Relaxed structures: Ba2SrTi3O9

Biaxial strain was applied to Ba2SrTi3O9 in the (001) plane. Positive strain is tensile. The atoms and the rest of the lattice relaxed, so that the only stress is the imposed one.

Ba2SrTi3O9 (Cmmm), -3% biaxial strain in the (001) plane, relaxed in PBEsol (Quantum ESPRESSO):
{"group": "Cmmm", "cell": {"a": 5.424, "b": 16.248, "c": 4.037}, "sites": [["Ba", "4j", 0, 0.1668, 0.5], ["O", "2d", 0, 0, 0.5], ["O", "4e", 0.25, 0.25, 0], ["O", "4j", 0, 0.3375, 0.5], ["O", "8p", 0.2468, 0.4183, 0], ["Sr", "2c", 0, 0.5, 0.5], ["Ti", "2a", 0, 0, 0], ["Ti", "4i", 0, 0.335, 0]]}

Ba2SrTi3O9 (Cmmm), -1.5% biaxial strain in the (001) plane, relaxed in PBEsol (Quantum ESPRESSO):
{"group": "Cmmm", "cell": {"a": 5.507, "b": 16.5, "c": 3.992}, "sites": [["Ba", "4j", 0, 0.1668, 0.5], ["O", "2d", 0, 0, 0.5], ["O", "4e", 0.25, 0.25, 0], ["O", "4j", 0, 0.3371, 0.5], ["O", "8p", 0.2465, 0.4184, 0], ["Sr", "2c", 0, 0.5, 0.5], ["Ti", "2a", 0, 0, 0], ["Ti", "4i", 0, 0.335, 0]]}

Ba2SrTi3O9 (Cmmm), +1.5% biaxial strain in the (001) plane, relaxed in PBEsol (Quantum ESPRESSO):
{"group": "Cmmm", "cell": {"a": 5.675, "b": 17.002, "c": 3.911}, "sites": [["Ba", "4j", 0, 0.1669, 0.5], ["O", "2d", 0, 0, 0.5], ["O", "4e", 0.25, 0.25, 0], ["O", "4j", 0, 0.3364, 0.5], ["O", "8p", 0.246, 0.4185, 0], ["Sr", "2c", 0, 0.5, 0.5], ["Ti", "2a", 0, 0, 0], ["Ti", "4i", 0, 0.3353, 0]]}

Ba2SrTi3O9 (Cmmm), +3% biaxial strain in the (001) plane, relaxed in PBEsol (Quantum ESPRESSO):
{"group": "Cmmm", "cell": {"a": 5.759, "b": 17.254, "c": 3.877}, "sites": [["Ba", "4j", 0, 0.1672, 0.5], ["O", "2d", 0, 0, 0.5], ["O", "4e", 0.25, 0.25, 0], ["O", "4j", 0, 0.3361, 0.5], ["O", "8p", 0.2457, 0.4186, 0], ["Sr", "2c", 0, 0.5, 0.5], ["Ti", "2a", 0, 0, 0], ["Ti", "4i", 0, 0.3355, 0]]}

Ba2SrTi3O9 (Cmmm), +3% biaxial strain in the (001) plane, other dimensions held, relaxed in PBEsol (Quantum ESPRESSO):
{"group": "Cmmm", "cell": {"a": 5.759, "b": 17.254, "c": 3.95}, "sites": [["Ba", "4j", 0, 0.1672, 0.5], ["O", "2d", 0, 0, 0.5], ["O", "4e", 0.25, 0.25, 0], ["O", "4j", 0, 0.3363, 0.5], ["O", "8p", 0.2462, 0.4185, 0], ["Sr", "2c", 0, 0.5, 0.5], ["Ti", "2a", 0, 0, 0], ["Ti", "4i", 0, 0.3355, 0]]}
